Relaxed structures: HfTiBi

One point defect at a time was put into HfTiBi: Bi-on-Hf antisite; Bi vacancy. The perfect cell has 24 atoms. Its lattice was held, and the atoms relaxed.

HfTiBi (Pnma), relaxed in PBEsol:
{"group": "Pnma", "cell": {"a": 7.251, "b": 3.811, "c": 9.053}, "sites": [["Bi", "4c", 0.2444, 0.75, 0.3484], ["Hf", "4c", 0.0568, 0.25, 0.1467], ["Ti", "4c", 0.1293, 0.25, 0.5542]]}

A neutral Bi-on-Hf antisite in HfTiBi (Pnma), 24-atom cell, relaxed in r2SCAN:
24
Lattice="0 -7.7078 0 7.2866 -3.8539 0 0 3.8539 9.1326" pbc="T T T"
Ti 4.581 -6.744 0.469
Ti 4.637 -2.89 0.551
Hf 6.947 -8.724 1.323
Hf 6.947 -4.765 1.323
Bi 1.883 -2.89 1.354
Bi 1.926 -6.744 1.452
Bi 5.633 -6.744 2.996
Hf 3.281 -4.765 3.185
Bi 5.572 -2.89 3.223
Hf 3.281 -1.016 3.185
Ti 0.952 -2.89 4.067
Ti 0.991 0.963 4.139
Ti 6.278 -8.615 5.051
Ti 6.278 -4.873 5.051
Bi 3.956 -6.744 5.526
Hf 4.03 -2.89 5.946
Bi 1.631 -4.712 6.031
Bi 1.631 -1.069 6.031
Bi 5.423 -4.819 7.783
Bi 5.423 -0.962 7.783
Hf 0.399 0.963 7.85
Hf 0.358 -2.89 7.972
Ti 2.7 -4.789 8.651
Ti 2.7 -0.992 8.651

A neutral Bi-on-Hf antisite in HfTiBi (Pnma), 24-atom cell, relaxed in PBEsol:
24
Lattice="0 -7.6217 0 7.251 -3.8109 0 0 3.8109 9.0529" pbc="T T T"
Ti 4.559 -6.669 0.466
Ti 4.613 -2.858 0.541
Hf 6.914 -8.619 1.32
Hf 6.914 -4.719 1.32
Bi 1.881 -2.858 1.343
Bi 1.917 -6.669 1.422
Bi 5.574 -6.669 2.99
Hf 3.252 -4.724 3.177
Bi 5.527 -2.858 3.187
Hf 3.252 -0.992 3.177
Ti 0.93 -2.858 4.01
Ti 0.966 0.953 4.088
Ti 6.244 -8.523 5.008
Ti 6.244 -4.815 5.008
Bi 3.951 -6.669 5.576
Hf 4.015 -2.858 5.897
Bi 1.626 -4.66 5.951
Bi 1.626 -1.057 5.951
Bi 5.417 -4.757 7.72
Bi 5.417 -0.96 7.72
Hf 0.417 0.953 7.766
Hf 0.364 -2.858 7.881
Ti 2.697 -4.747 8.557
Ti 2.697 -0.97 8.557

A neutral Bi vacancy in HfTiBi (Pnma), 24-atom cell, relaxed in r2SCAN:
23
Lattice="0 -7.7078 0 7.2866 -3.8539 0 0 3.8539 9.1326" pbc="T T T"
Ti 4.687 -2.961 0.6
Ti 4.626 -6.845 0.792
Hf 6.972 -8.64 1.401
Bi 1.768 -6.854 1.372
Bi 2.004 -2.961 1.435
Hf 6.736 -5.096 1.863
Hf 3.639 -5.172 3.199
Hf 3.179 -0.868 3.278
Bi 5.487 -2.701 3.435
Ti 5.63 -7.214 3.58
Ti 0.913 -2.934 4.02
Ti 0.897 0.95 4.083
Ti 6.251 -4.98 4.996
Bi 1.703 -4.851 5.916
Hf 4 -6.774 6.026
Bi 1.709 -1.003 5.962
Hf 3.98 -2.934 6.08
Bi 5.483 -4.841 7.823
Hf 0.419 -2.933 7.834
Bi 5.512 -1.059 7.86
Hf 0.5 0.919 7.919
Ti 2.747 -4.88 8.631
Ti 2.746 -1.061 8.664

A neutral Bi vacancy in HfTiBi (Pnma), 24-atom cell, relaxed in PBEsol:
23
Lattice="0 -7.6217 0 7.251 -3.8109 0 0 3.8109 9.0529" pbc="T T T"
Ti 4.677 -2.941 0.618
Ti 4.616 -6.76 0.796
Bi 1.767 -6.775 1.34
Hf 6.93 -8.545 1.412
Bi 1.996 -2.928 1.416
Hf 6.706 -5.019 1.853
Hf 3.615 -5.097 3.171
Hf 3.182 -0.85 3.234
Bi 5.46 -2.663 3.439
Ti 5.599 -7.122 3.559
Ti 0.9 -2.878 3.974
Ti 0.896 0.906 4.021
Ti 6.215 -4.93 4.973
Bi 1.659 -4.807 5.843
Bi 1.708 -0.993 5.902
Hf 3.972 -6.685 5.98
Hf 3.941 -2.929 6.051
Bi 5.463 -4.795 7.777
Hf 0.421 -2.9 7.751
Bi 5.49 -1.047 7.776
Hf 0.495 0.902 7.847
Ti 2.739 -4.833 8.531
Ti 2.744 -1.045 8.574
